Relaxed structures: Cs2NaAsBr6

In Cs2NaAsBr6, a fraction x of the Br atoms was replaced by Cl. Every composition used one cell of 10 atoms with 6 of these sites, and the atoms and the lattice relaxed.

Cs2NaAsBr6 (Fm-3m), relaxed in LDA (VASP):
{"group": "Fm-3m", "cell": {"a": 10.765}, "sites": [["As", "4b", 0, 0, 0.5], ["Br", "24e", 0, 0, 0.2581], ["Cs", "8c", 0.25, 0.25, 0.25], ["Na", "4a", 0, 0, 0]]}

Cs2NaAsBr6 (Fm-3m), relaxed in r2SCAN-L (VASP):
{"group": "Fm-3m", "cell": {"a": 11.056}, "sites": [["As", "4b", 0, 0, 0.5], ["Br", "24e", 0, 0, 0.2597], ["Cs", "8c", 0.25, 0.25, 0.25], ["Na", "4a", 0, 0, 0]]}

Cs2NaAsBr6 (Fm-3m), relaxed in WC (SIESTA):
{"group": "Fm-3m", "cell": {"a": 10.929}, "sites": [["As", "4b", 0, 0, 0.5], ["Br", "24e", 0, 0, 0.2589], ["Cs", "8c", 0.25, 0.25, 0.25], ["Na", "4a", 0, 0, 0]]}

Cs2NaAsBr5Cl (I4mm), relaxed in PBEsol (GPAW):
{"group": "I4mm", "cell": {"a": 7.782, "c": 10.734}, "sites": [["As", "2a", 0, 0, 0.4976], ["Br", "2a", 0, 0, 0.7416], ["Br", "8c", 0.2392, 0.2392, 0.496], ["Cl", "2a", 0, 0, 0.2654], ["Cs", "4b", 0, 0.5, 0.2488], ["Na", "2a", 0, 0, 0.014]]}

Cs2NaAsBr5Cl (I4mm), relaxed in r2SCAN (our DFT code):
{"group": "I4mm", "cell": {"a": 7.858, "c": 10.844}, "sites": [["As", "2a", 0, 0, 0.4976], ["Br", "2a", 0, 0, 0.7404], ["Br", "8c", 0.2389, 0.2389, 0.4965], ["Cl", "2a", 0, 0, 0.2649], ["Cs", "4b", 0, 0.5, 0.2487], ["Na", "2a", 0, 0, 0.0138]]}

Cs2NaAsBr5Cl (I4mm), relaxed in r2SCAN-L (VASP):
{"group": "I4mm", "cell": {"a": 7.819, "c": 10.78}, "sites": [["As", "2a", 0, 0, 0.4976], ["Br", "2a", 0, 0, 0.742], ["Br", "8c", 0.2404, 0.2404, 0.4965], ["Cl", "2a", 0, 0, 0.2633], ["Cs", "4b", 0, 0.5, 0.2485], ["Na", "2a", 0, 0, 0.0141]]}

Cs2NaAsBr2Cl4 (I4/mmm), relaxed in PBEsol (GPAW):
{"group": "I4/mmm", "cell": {"a": 7.402, "c": 10.964}, "sites": [["As", "2b", 0, 0, 0.5], ["Br", "4e", 0, 0, 0.2601], ["Cl", "8h", 0.2374, 0.2374, 0.5], ["Cs", "4d", 0, 0.5, 0.25], ["Na", "2a", 0, 0, 0]]}

Cs2NaAsBr2Cl4 (I4/mmm), relaxed in LDA (VASP):
{"group": "I4/mmm", "cell": {"a": 7.251, "c": 10.725}, "sites": [["As", "2b", 0, 0, 0.5], ["Br", "4e", 0, 0, 0.2575], ["Cl", "8h", 0.2402, 0.2402, 0.5], ["Cs", "4d", 0, 0.5, 0.25], ["Na", "2a", 0, 0, 0]]}

Cs2NaAsBr2Cl4 (I4/mmm), relaxed in r2SCAN-L (VASP):
{"group": "I4/mmm", "cell": {"a": 7.434, "c": 11.014}, "sites": [["As", "2b", 0, 0, 0.5], ["Br", "4e", 0, 0, 0.2589], ["Cl", "8h", 0.2385, 0.2385, 0.5], ["Cs", "4d", 0, 0.5, 0.25], ["Na", "2a", 0, 0, 0]]}

Cs2NaAsBr2Cl4 (I4/mmm), relaxed in WC (SIESTA):
{"group": "I4/mmm", "cell": {"a": 7.374, "c": 10.895}, "sites": [["As", "2b", 0, 0, 0.5], ["Br", "4e", 0, 0, 0.2584], ["Cl", "8h", 0.2395, 0.2395, 0.5], ["Cs", "4d", 0, 0.5, 0.25], ["Na", "2a", 0, 0, 0]]}

Cs2NaAsBrCl5 (I4mm), relaxed in PBEsol (GPAW):
{"group": "I4mm", "cell": {"a": 7.382, "c": 10.696}, "sites": [["As", "2a", 0, 0, 0.5032], ["Br", "2a", 0, 0, 0.2585], ["Cl", "2a", 0, 0, 0.7365], ["Cl", "8c", 0.2379, 0.2379, 0.5034], ["Cs", "4b", 0, 0.5, 0.2498], ["Na", "2a", 0, 0, 0.9886]]}

Cs2NaAsBrCl5 (I4mm), relaxed in r2SCAN (our DFT code):
{"group": "I4mm", "cell": {"a": 7.462, "c": 10.801}, "sites": [["As", "2a", 0, 0, 0.5029], ["Br", "2a", 0, 0, 0.2592], ["Cl", "2a", 0, 0, 0.7367], ["Cl", "8c", 0.2374, 0.2374, 0.5029], ["Cs", "4b", 0, 0.5, 0.2504], ["Na", "2a", 0, 0, 0.9889]]}

Cs2NaAsBrCl5 (I4mm), relaxed in r2SCAN-L (VASP):
{"group": "I4mm", "cell": {"a": 7.405, "c": 10.729}, "sites": [["As", "2a", 0, 0, 0.5034], ["Br", "2a", 0, 0, 0.2581], ["Cl", "2a", 0, 0, 0.7388], ["Cl", "8c", 0.2392, 0.2392, 0.5019], ["Cs", "4b", 0, 0.5, 0.25], ["Na", "2a", 0, 0, 0.9921]]}

Cs2NaAsCl6 (Fm-3m), relaxed in HSE06 (our DFT code):
{"group": "Fm-3m", "cell": {"a": 10.614}, "sites": [["As", "4b", 0, 0, 0.5], ["Cl", "24e", 0, 0, 0.2646], ["Cs", "8c", 0.25, 0.25, 0.25], ["Na", "4a", 0, 0, 0]]}

Cs2NaAsCl6 (Fm-3m), relaxed in r2SCAN (our DFT code):
{"group": "Fm-3m", "cell": {"a": 10.532}, "sites": [["As", "4b", 0, 0, 0.5], ["Cl", "24e", 0, 0, 0.2622], ["Cs", "8c", 0.25, 0.25, 0.25], ["Na", "4a", 0, 0, 0]]}

Cs2NaAsCl6 (Fm-3m), relaxed in LDA (VASP):
{"group": "Fm-3m", "cell": {"a": 10.211}, "sites": [["As", "4b", 0, 0, 0.5], ["Cl", "24e", 0, 0, 0.2591], ["Cs", "8c", 0.25, 0.25, 0.25], ["Na", "4a", 0, 0, 0]]}

Cs2NaAsCl6 (Fm-3m), relaxed in r2SCAN-L (VASP):
{"group": "Fm-3m", "cell": {"a": 10.445}, "sites": [["As", "4b", 0, 0, 0.5], ["Cl", "24e", 0, 0, 0.2605], ["Cs", "8c", 0.25, 0.25, 0.25], ["Na", "4a", 0, 0, 0]]}

Cs2NaAsCl6 (Fm-3m), relaxed in WC (SIESTA):
{"group": "Fm-3m", "cell": {"a": 10.39}, "sites": [["As", "4b", 0, 0, 0.5], ["Cl", "24e", 0, 0, 0.2599], ["Cs", "8c", 0.25, 0.25, 0.25], ["Na", "4a", 0, 0, 0]]}
